Relaxed structures: InGa3Se4

A uniaxial stress strained InGa3Se4 along [11-20]. Positive strain is tensile. The atoms and the rest of the lattice relaxed, so that the only stress is the imposed one.

InGa3Se4 (P3m1), -1.5% uniaxial strain along [11-20], relaxed in PBE+D3(BJ) (GPAW):
{"group": "Cm", "cell": {"a": 6.671, "b": 3.779, "c": 16.119, "beta": 90.0}, "sites": [["Ga", "2a", 0.1693, 0.5, 0.925], ["Ga", "2a", 0.1693, 0.5, 0.0772], ["Ga", "2a", 0.4991, 0.5, 0.4143], ["In", "2a", 0.4999, 0.5, 0.5763], ["Se", "2a", 0.0007, 0, 0.8528], ["Se", "2a", 0.0008, 0, 0.1496], ["Se", "2a", 0.3304, 0, 0.6634], ["Se", "2a", 0.3305, 0, 0.3415]]}

InGa3Se4 (P3m1), -0.75% uniaxial strain along [11-20], relaxed in PBE+D3(BJ) (GPAW):
{"group": "Cm", "cell": {"a": 6.658, "b": 3.808, "c": 16.091, "beta": 90.0}, "sites": [["Ga", "2a", 0.168, 0.5, 0.9249], ["Ga", "2a", 0.168, 0.5, 0.0773], ["Ga", "2a", 0.4995, 0.5, 0.4141], ["In", "2a", 0.4999, 0.5, 0.5765], ["Se", "2a", 0.0004, 0, 0.8528], ["Se", "2a", 0.0004, 0, 0.1496], ["Se", "2a", 0.3319, 0, 0.6633], ["Se", "2a", 0.3319, 0, 0.3415]]}

InGa3Se4 (P3m1), +0.75% uniaxial strain along [11-20], relaxed in PBE+D3(BJ) (GPAW):
{"group": "Cm", "cell": {"a": 6.633, "b": 3.866, "c": 16.031, "beta": 90.0}, "sites": [["Ga", "2a", 0.3347, 0, 0.9246], ["Ga", "2a", 0.3347, 0, 0.0777], ["Ga", "2a", 0.4995, 0.5, 0.4138], ["In", "2a", 0.4999, 0.5, 0.5768], ["Se", "2a", 0.0004, 0, 0.8529], ["Se", "2a", 0.0004, 0, 0.1495], ["Se", "2a", 0.1652, 0.5, 0.6632], ["Se", "2a", 0.1653, 0.5, 0.3415]]}

InGa3Se4 (P3m1), +1.5% uniaxial strain along [11-20], relaxed in PBE+D3(BJ) (GPAW):
{"group": "Cm", "cell": {"a": 6.62, "b": 3.894, "c": 15.999, "beta": 90.01}, "sites": [["Ga", "2a", 0.336, 0, 0.9244], ["Ga", "2a", 0.336, 0, 0.0778], ["Ga", "2a", 0.499, 0.5, 0.4136], ["In", "2a", 0.4998, 0.5, 0.577], ["Se", "2a", 0.0008, 0, 0.853], ["Se", "2a", 0.0008, 0, 0.1495], ["Se", "2a", 0.1637, 0.5, 0.6632], ["Se", "2a", 0.1638, 0.5, 0.3415]]}

InGa3Se4 (P3m1), +1.5% uniaxial strain along [11-20], other dimensions held, relaxed in PBE+D3(BJ) (GPAW):
{"group": "Cm", "cell": {"a": 6.646, "b": 3.894, "c": 16.061, "beta": 90.0}, "sites": [["Ga", "2a", 0.3354, 0, 0.9246], ["Ga", "2a", 0.3354, 0, 0.0776], ["Ga", "2a", 0.4993, 0.5, 0.4139], ["In", "2a", 0.4999, 0.5, 0.5768], ["Se", "2a", 0.0006, 0, 0.8536], ["Se", "2a", 0.0006, 0, 0.1488], ["Se", "2a", 0.1643, 0.5, 0.6625], ["Se", "2a", 0.1645, 0.5, 0.3422]]}
